Hexagonal Zr3CuAl3Ge2 from first principles

The starting structure is a calculated one from the Alexandria database (agm002195717).

r2SCAN: meta-GGA DFT (our DFT code), gave the structure
HSE06: hybrid DFT (our DFT code), at the r2SCAN geometry
PBEsol: plane-wave DFT (our DFT code), relaxed for itself
PET-MAD-S 1.6: machine-learned potential, relaxed for itself

Computing times, on virtual CPUs of a shared Intel Xeon server
Method | k-points | One run
r2SCAN (our DFT code) | 5×5×8 | 90 s on 1 CPU
r2SCAN (VASP) | 5×5×8 | not given
PBEsol (our DFT code) | 5×5×8 | 55 s on 1 CPU
OFR2 (VASP) | 5×5×8 | not given
r2SCAN+SOC (our DFT code) | 5×5×8 | 3.9 min on 1 CPU
HSE06 (our DFT code) | 5×5×8 | 1.7 min on 4 CPUs
PET-MAD-S 1.6 | n/a | under 1 s on 1 CPU
One run is the wall time to compute the 9-atom cell from scratch, at fixed geometry with those k-points, plus any analysis of its bands, orbitals and charges, which differs between methods.

HSE06 tends to make a metal's bands too wide and its moments too large, so a GGA is often nearer to measurement. The density of states is a broadened average over interpolated bands, and can be 20% or more from the value at the Fermi level itself. A review of the runs doubts the density of states, as the average over energy may be far from the value at the Fermi level itself, and can even change the other way.

data_Zr3CuAl3Ge2
_symmetry_space_group_name_H-M 'P-62m'
_symmetry_Int_Tables_number 189
_cell_length_a 6.802
_cell_length_b 6.802
_cell_length_c 3.825
_cell_angle_alpha 90
_cell_angle_beta 90
_cell_angle_gamma 120
loop_
_atom_site_label
_atom_site_fract_x
_atom_site_fract_y
_atom_site_fract_z
Al1 0 0.7578 0.5
Cu1 0 0 0
Ge1 0.3333 0.6667 0.5
Zr1 0 0.3902 0

At 0 K, PBEsol finds no imaginary vibration in a supercell of 144 atoms.

Property | r2SCAN | HSE06 | PBEsol | PET-MAD-S 1.6
Formation energy (eV/atom) | −0.651 | n/a | −0.646 | −0.624
Volume per atom (Å³) | 17.03 | n/a | 16.73 | 17.10
Bulk modulus (GPa) | n/a | n/a | 130 | 125
Density of states at E_F (states/eV per atom) | 0.28 | 0.21 | 0.33 | n/a
Shear modulus (GPa) | n/a | n/a | 74 | 57
Debye temperature from elasticity (K) | n/a | n/a | 447 | 396
Highest phonon at Γ (cm⁻¹) | n/a | n/a | 324 | 322

It has no band gap in r2SCAN, and the states at the Fermi level are mainly Zr d. It has none in HSE06 either.